Relaxed structures: Ga2Al2PSb3

The amount of Sn in Ga2Al2PSb3 was varied, by putting it in place of one Sb atom (site 3 of 3) in cells of 32 and 16 atoms. In each cell the atoms and the lattice relaxed.

Ga2Al2PSb3 (Pm), relaxed in r2SCAN+D3(BJ) (GPAW):
{"group": "Pm", "cell": {"a": 6.916, "b": 4.2, "c": 7.272, "beta": 90.04}, "sites": [["Al", "1a", 0.0104, 0, 0.8351], ["Al", "1b", 0.9672, 0.5, 0.3335], ["Ga", "1a", 0.5077, 0, 0.1853], ["Ga", "1b", 0.5103, 0.5, 0.6454], ["P", "1b", 0.6217, 0.5, 0.3315], ["Sb", "1a", 0.1242, 0, 0.1767], ["Sb", "1a", 0.6283, 0, 0.8341], ["Sb", "1b", 0.1306, 0.5, 0.6583]]}

Sn substituting for Sb (site 3 of 3) in Ga2Al2PSb3 (Pm), 8.33% Sn, relaxed in PBEsol (VASP):
32
Lattice="0 -6.9602 -7.3247 0 6.971 -7.3187 8.3319 -6.9656 -0.003" pbc="T T T"
Ga 4.179 -3.409 -13.287
Sb 0 0.886 -13.327
Al 6.25 -7.218 -12.188
P 2.1 -2.64 -12.225
Al 2.082 -0.252 -12.185
Ga 2.016 -3.406 -9.959
Ga 6.227 -3.389 -9.947
Sb 2.093 -6.042 -9.848
Sb 6.252 -6.017 -9.84
Sb 2.08 0.949 -9.838
Al 4.176 -6.907 -8.506
Sb 4.126 -2.593 -8.535
Sn 0 -2.546 -8.519
Al 0 0.075 -8.493
Al 4.156 0.059 -8.503
Sb 0 4.38 -8.53
Sb 4.164 -6.083 -6.02
Ga 0 -3.407 -6.019
Ga 4.153 -3.414 -5.965
Sb 0 0.906 -6.012
Sb 4.168 0.883 -6.017
Ga 0 3.564 -5.952
P 6.255 -9.614 -4.893
Al 6.252 -7.226 -4.877
P 2.077 -2.649 -4.89
P 6.231 -2.645 -4.903
Al 2.08 -0.261 -4.874
Ga 2.104 -3.394 -2.625
Ga 6.315 -3.411 -2.637
Sb 6.239 -6.047 -2.526
Sb 4.206 -2.598 -1.214
Al 0 0.065 -1.177

Sn substituting for Sb (site 3 of 3) in Ga2Al2PSb3 (Pm), 16.7% Sn, relaxed in PBEsol (VASP):
16
Lattice="-4.1189 -6.9996 -0.0077 -4.1189 6.9996 0.0077 4.1189 0.0004 -7.3609" pbc="T T T"
Sb -4.119 0.875 -6.051
Sb 0 0.927 -6.05
Ga 0 -3.448 -6.038
Ga 0 3.59 -5.968
P -2.04 -2.663 -4.914
Al -2.05 -0.276 -4.901
Al 2.05 -0.276 -4.901
P -2.079 4.336 -4.907
Ga -2.137 -3.434 -2.661
Ga -1.982 3.566 -2.653
Sb -6.178 0.938 -2.555
Sb -2.06 0.938 -2.555
Sn -4.119 -2.545 -1.155
Al 0 0.033 -1.185
Al -4.119 0.077 -1.17
Sb -4.119 4.371 -1.213

Sn substituting for Sb (site 3 of 3) in Ga2Al2PSb3 (Pm), 16.7% Sn, relaxed in r2SCAN+D3(BJ) (GPAW):
16
Lattice="-4.1137 -6.9794 -0.009 -4.1137 6.9794 0.009 4.1137 -0.001 -7.3481" pbc="T T T"
Ga 0 -3.445 -6.038
Sb -4.114 0.867 -6.047
Sb 0 0.917 -6.047
Ga 0 3.57 -5.965
P -2.039 -2.643 -4.906
Al -2.048 -0.26 -4.892
Al 2.048 -0.26 -4.892
P -2.075 4.336 -4.897
Ga -2.127 -3.437 -2.648
Ga -1.987 3.543 -2.64
Sb -6.169 0.926 -2.543
Sb -2.058 0.926 -2.543
Sn -4.114 -2.541 -1.157
Al 0 0.037 -1.185
Al -4.114 0.073 -1.17
Sb -4.114 4.368 -1.206
